V4GaO8 (F-43m)

V4GaO8 was built from V4GaS8 (F-43m) by replacing S by O.

How was it computed?
We optimised the atoms and lattice with plane-wave r2SCAN in VASP, keeping the symmetry.

Computing times, on virtual CPUs of a shared Intel Xeon server
Method | k-points | One run
r2SCAN (VASP) | 6×6×6 | 2.1 min on 2 CPUs
SCAN (VASP) | 6×6×6 | 4.9 min on 1 CPU
One run is the wall time to compute the 13-atom cell from scratch, at fixed geometry with those k-points, plus any analysis of its bands, orbitals and charges, which differs between methods.

The density of states is a broadened average over interpolated bands, and can be 20% or more from the value at the Fermi level itself.

Where are the atoms?
The crystal is cubic (F-43m). Its primitive cell in POSCAR format:
V4GaO8
1.0
0 4.0291 4.0291
4.0291 0 4.0291
4.0291 4.0291 0
O V Ga
8 4 1
Direct
0.8662 0.4013 0.8662
0.8662 0.8662 0.4013
0.8662 0.8662 0.8662
0.4013 0.8662 0.8662
0.3755 0.8736 0.3755
0.8736 0.3755 0.3755
0.3755 0.3755 0.3755
0.3755 0.3755 0.8736
0.6109 0.1674 0.6109
0.6109 0.6109 0.1674
0.6109 0.6109 0.6109
0.1674 0.6109 0.6109
0 0 0

What does the calculation predict?
Method | Formation energy (eV/atom) | Volume per atom (Å³) | Density of states within 0.4 eV of E_F (states/eV per atom)
r2SCAN | −2.414 | 10.06 | 0.59

It has no band gap in r2SCAN, and the states at the Fermi level are mainly V d.